Relaxed structures: SrBi2Al2O7

One point defect at a time was put into SrBi2Al2O7: O vacancy (2-fold site); Bi vacancy. The perfect cell has 48 atoms. Its lattice was held, and the atoms relaxed.

SrBi2Al2O7 (R32), relaxed in r2SCAN+D3(BJ):
{"group": "R32", "cell": {"a": 5.411, "c": 23.206}, "sites": [["Al", "6c", 0, 0, 0.425], ["Bi", "6c", 0, 0, 0.2172], ["O", "3b", 0, 0, 0.5], ["O", "18f", 0.0085, 0.3764, 0.068], ["Sr", "3a", 0, 0, 0]]}

A neutral O vacancy (2-fold site) in SrBi2Al2O7 (R32), 48-atom cell, relaxed in HSE06:
{"group": "R32", "cell": {"a": 10.877, "c": 23.49}, "sites": [["Al", "6c", 0, 0, 0.4359], ["Al", "18f", 0.0004, 0.5009, 0.5744], ["Bi", "6c", 0, 0, 0.2205], ["Bi", "18f", 0.0033, 0.5006, 0.7835], ["O", "9e", 0, 0.5044, 0.5], ["O", "18f", 0.0037, 0.8138, 0.9319], ["O", "18f", 0.0048, 0.3153, 0.9309], ["O", "18f", 0.0136, 0.8546, 0.5913], ["O", "18f", 0.0248, 0.8527, 0.7332], ["Sr", "3a", 0, 0, 0], ["Sr", "9d", 0, 0.4997, 0]]}

A neutral O vacancy (2-fold site) in SrBi2Al2O7 (R32), 48-atom cell, relaxed in PBEsol:
{"group": "R32", "cell": {"a": 10.835, "c": 23.342}, "sites": [["Al", "6c", 0, 0, 0.0634], ["Al", "18f", 0.0006, 0.5012, 0.0751], ["Bi", "6c", 0, 0, 0.2799], ["Bi", "18f", 0.0039, 0.5011, 0.285], ["O", "9d", 0, 0.5071, 0], ["O", "18f", 0.0031, 0.816, 0.4327], ["O", "18f", 0.0044, 0.3181, 0.431], ["O", "18f", 0.0091, 0.8506, 0.0905], ["O", "18f", 0.0229, 0.8508, 0.232], ["Sr", "3b", 0, 0, 0.5], ["Sr", "9e", 0, 0.4996, 0.5]]}

A neutral O vacancy (2-fold site) in SrBi2Al2O7 (R32), 48-atom cell, relaxed in r2SCAN:
{"group": "R32", "cell": {"a": 10.865, "c": 23.377}, "sites": [["Al", "6c", 0, 0, 0.064], ["Al", "18f", 0.0005, 0.5006, 0.0748], ["Bi", "6c", 0, 0, 0.2802], ["Bi", "18f", 0.0036, 0.5011, 0.2844], ["O", "9d", 0, 0.5042, 0], ["O", "18f", 0.0039, 0.8145, 0.4322], ["O", "18f", 0.0041, 0.3157, 0.4311], ["O", "18f", 0.0118, 0.8531, 0.091], ["O", "18f", 0.0248, 0.8527, 0.2328], ["Sr", "3b", 0, 0, 0.5], ["Sr", "9e", 0, 0.5, 0.5]]}

A neutral O vacancy (2-fold site) in SrBi2Al2O7 (R32), 48-atom cell, relaxed in r2SCAN+D3(BJ):
{"group": "R32", "cell": {"a": 10.823, "c": 23.206}, "sites": [["Al", "6c", 0, 0, 0.4364], ["Al", "18f", 0.0006, 0.5005, 0.5753], ["Bi", "6c", 0, 0, 0.2195], ["Bi", "18f", 0.0038, 0.5014, 0.7851], ["O", "9e", 0, 0.5049, 0.5], ["O", "18f", 0.0034, 0.8146, 0.9325], ["O", "18f", 0.0034, 0.3159, 0.9311], ["O", "18f", 0.0108, 0.852, 0.5906], ["O", "18f", 0.0247, 0.8529, 0.7324], ["Sr", "3a", 0, 0, 0], ["Sr", "9d", 0, 0.5001, 0]]}

A neutral Bi vacancy in SrBi2Al2O7 (R32), 48-atom cell, spin-polarized, relaxed in HSE06:
{"group": "R3", "cell": {"a": 10.877, "c": 23.49}, "sites": [["Al", "3a", 0, 0, 0.0717], ["Al", "3a", 0, 0, 0.9232], ["Al", "9b", 0.1629, 0.3372, 0.2625], ["Al", "9b", 0.1656, 0.3335, 0.4092], ["Bi", "3a", 0, 0, 0.7186], ["Bi", "9b", 0.1636, 0.8264, 0.6148], ["Bi", "9b", 0.1668, 0.8303, 0.0513], ["O", "3a", 0, 0, 0.9973], ["O", "9b", 0.002, 0.3111, 0.4328], ["O", "9b", 0.0056, 0.815, 0.4326], ["O", "9b", 0.0147, 0.8537, 0.0954], ["O", "9b", 0.0156, 0.8191, 0.2329], ["O", "9b", 0.0198, 0.3522, 0.2369], ["O", "9b", 0.1506, 0.6742, 0.236], ["O", "9b", 0.1617, 0.1429, 0.899], ["O", "9b", 0.1671, 0.3399, 0.3355], ["O", "9b", 0.1703, 0.1448, 0.7664], ["Sr", "3a", 0, 0, 0.4996], ["Sr", "9b", 0.0059, 0.4972, 0.4974]]}

A neutral Bi vacancy in SrBi2Al2O7 (R32), 48-atom cell, spin-polarized, relaxed in PBEsol:
{"group": "R3", "cell": {"a": 10.835, "c": 23.342}, "sites": [["Al", "3a", 0, 0, 0.0697], ["Al", "3a", 0, 0, 0.9197], ["Al", "9b", 0.0017, 0.5053, 0.0774], ["Al", "9b", 0.006, 0.4965, 0.9289], ["Bi", "3a", 0, 0, 0.7187], ["Bi", "9b", 0.1586, 0.8181, 0.6171], ["Bi", "9b", 0.1707, 0.3427, 0.05], ["O", "3a", 0, 0, 0.9946], ["O", "9b", 0.0016, 0.8148, 0.4371], ["O", "9b", 0.0036, 0.3202, 0.5749], ["O", "9b", 0.0076, 0.3184, 0.4317], ["O", "9b", 0.014, 0.5217, 0.0026], ["O", "9b", 0.0166, 0.8535, 0.0934], ["O", "9b", 0.0327, 0.8485, 0.224], ["O", "9b", 0.1554, 0.6792, 0.2381], ["O", "9b", 0.1619, 0.1502, 0.8973], ["O", "9b", 0.1703, 0.154, 0.7656], ["Sr", "3a", 0, 0, 0.5029], ["Sr", "9b", 0.1654, 0.3426, 0.8325]]}

A neutral Bi vacancy in SrBi2Al2O7 (R32), 48-atom cell, spin-polarized, relaxed in r2SCAN:
{"group": "R3", "cell": {"a": 10.865, "c": 23.377}, "sites": [["Al", "3a", 0, 0, 0.0716], ["Al", "3a", 0, 0, 0.9224], ["Al", "9b", 0.161, 0.3362, 0.2622], ["Al", "9b", 0.1657, 0.3341, 0.4098], ["Bi", "3a", 0, 0, 0.718], ["Bi", "9b", 0.1625, 0.8247, 0.6156], ["Bi", "9b", 0.1675, 0.8305, 0.0502], ["O", "3a", 0, 0, 0.9969], ["O", "9b", 0.0008, 0.3152, 0.5702], ["O", "9b", 0.0016, 0.3108, 0.4335], ["O", "9b", 0.0057, 0.8158, 0.4324], ["O", "9b", 0.0143, 0.8531, 0.0952], ["O", "9b", 0.0162, 0.8202, 0.2334], ["O", "9b", 0.1506, 0.6755, 0.2352], ["O", "9b", 0.1616, 0.1443, 0.8987], ["O", "9b", 0.1667, 0.3424, 0.3357], ["O", "9b", 0.1701, 0.1456, 0.7669], ["Sr", "3a", 0, 0, 0.4989], ["Sr", "9b", 0.0036, 0.4971, 0.4977]]}

A neutral Bi vacancy in SrBi2Al2O7 (R32), 48-atom cell, spin-polarized, relaxed in r2SCAN+D3(BJ):
{"group": "R3", "cell": {"a": 10.823, "c": 23.206}, "sites": [["Al", "3a", 0, 0, 0.0717], ["Al", "3a", 0, 0, 0.9216], ["Al", "9b", 0.1594, 0.3348, 0.2619], ["Al", "9b", 0.1663, 0.3342, 0.4104], ["Bi", "3a", 0, 0, 0.7175], ["Bi", "9b", 0.1615, 0.8234, 0.6161], ["Bi", "9b", 0.1688, 0.8308, 0.0496], ["O", "3a", 0, 0, 0.9965], ["O", "9b", 0.0018, 0.3113, 0.4338], ["O", "9b", 0.0023, 0.3165, 0.5703], ["O", "9b", 0.005, 0.8159, 0.4327], ["O", "9b", 0.0152, 0.8531, 0.0951], ["O", "9b", 0.0174, 0.8263, 0.2333], ["O", "9b", 0.1498, 0.6764, 0.2349], ["O", "9b", 0.1617, 0.1462, 0.8985], ["O", "9b", 0.1665, 0.3413, 0.3358], ["O", "9b", 0.1696, 0.1471, 0.7669], ["Sr", "3a", 0, 0, 0.4994], ["Sr", "9b", 0.0012, 0.496, 0.4978]]}
